Relaxed structures: MoO2

In MoO2, one O atom in 32 was replaced by F or P. All runs used one cell of 48 atoms, in which the atoms and the lattice relaxed.

MoO2 (Fm-3m), spin-polarized, relaxed in PBEsol:
{"group": "Fm-3m", "cell": {"a": 4.897}, "sites": [["Mo", "4a", 0, 0, 0], ["O", "8c", 0.25, 0.25, 0.25]]}

F substituting for O in MoO2 (Fm-3m), 1 in 32, spin-polarized, relaxed in r2SCAN:
{"group": "I-43m", "cell": {"a": 9.858}, "sites": [["F", "2a", 0, 0, 0], ["Mo", "8c", 0.1305, 0.1305, 0.8695], ["Mo", "24g", 0.1241, 0.1241, 0.3752], ["O", "6b", 0, 0, 0.5], ["O", "8c", 0.2494, 0.2494, 0.2494], ["O", "12d", 0, 0.25, 0.5], ["O", "12e", 0, 0, 0.2467], ["O", "24g", 0.001, 0.251, 0.749]]}

F substituting for O in MoO2 (Fm-3m), 1 in 32, spin-polarized, relaxed in PBEsol:
{"group": "I-43m", "cell": {"a": 9.803}, "sites": [["F", "2a", 0, 0, 0], ["Mo", "8c", 0.1304, 0.1304, 0.8696], ["Mo", "24g", 0.1241, 0.1241, 0.3751], ["O", "6b", 0, 0, 0.5], ["O", "8c", 0.2493, 0.2493, 0.2493], ["O", "12d", 0, 0.25, 0.5], ["O", "12e", 0, 0, 0.2468], ["O", "24g", 0.001, 0.251, 0.749]]}

P substituting for O in MoO2 (Fm-3m), 1 in 32, spin-polarized, relaxed in r2SCAN:
{"group": "I-43m", "cell": {"a": 9.936}, "sites": [["Mo", "8c", 0.133, 0.133, 0.867], ["Mo", "24g", 0.1225, 0.1225, 0.3734], ["O", "6b", 0, 0, 0.5], ["O", "8c", 0.2361, 0.2361, 0.2361], ["O", "12d", 0, 0.25, 0.5], ["O", "12e", 0, 0, 0.2574], ["O", "24g", 0.0079, 0.2511, 0.7489], ["P", "2a", 0, 0, 0]]}
